Computed properties of Sr3CaAg2Sb2 (P-4m2)

This crystal was derived from Sr2AuSb (Fm-3m) by replacing Au by Cu, then replacing 25% of the Sr by Ca in an ordered pattern, then replacing Cu by Ag.

We optimised the atoms and lattice with plane-wave HSE06 in VASP, keeping the symmetry. For comparison we relaxed it with the machine-learned potential MACE-MPA-0 and PBEsol (VASP).

Computing times, on virtual CPUs of a shared Intel Xeon server
Method | k-points | One run
HSE06 (VASP) | 3×3×2 | 5.3 min on 8 CPUs
PBEsol (VASP) | 4×4×3 | 80 s on 1 CPU
r2SCAN (VASP) | 4×4×3 | 3.4 min on 2 CPUs
mBEEF (VASP) | 4×4×3 | 9.7 min on 1 CPU
Hartree-Fock (VASP) | 3×3×2 | 8.5 min on 6 CPUs
MACE-MPA-0 | n/a | under 1 s on 1 CPU
One run is the wall time to compute the 8-atom cell from scratch, at fixed geometry with those k-points, plus any analysis of its bands, orbitals and charges, which differs between methods. Semilocal runs correct the energies, forces and stresses of HSE06 (VASP) for a coarse k-mesh, and a single run's time leaves them out.

Spin-orbit coupling is left out of the properties listed below, though the crystal holds Sb. The HSE06 k-mesh is coarse, which can put its gap about 0.05 eV off.

The crystal is tetragonal (P-4m2). Its primitive cell in extended XYZ format, in Å:
8
Lattice="0 -3.9343 -3.9343 0 -3.9343 3.9343 -7.8815 0 0" pbc="T T T"
Ca -5.911 -1.967 -1.967
Sr -1.97 -1.967 1.967
Sr -1.97 -1.967 -1.967
Sr -5.911 -1.967 1.967
Sb -4.021 0 0
Sb -7.801 -3.934 0
Ag -7.819 0 0
Ag -4.003 -3.934 0

At 0 K, MACE-MPA-0 finds no imaginary vibration in a supercell of 64 atoms.

Band gap (eV): HSE06 gives 0.19, PBEsol gives 0.00
Formation energy (eV/atom): HSE06 gives −0.741, MACE-MPA-0 gives −0.688, PBEsol gives −0.688
Volume per atom (Å³): HSE06 gives 30.50, MACE-MPA-0 gives 30.74, PBEsol gives 28.94
Bulk modulus (GPa): MACE-MPA-0 gives 30

The HSE06 gap is so narrow that the bands may be crossed or inverted.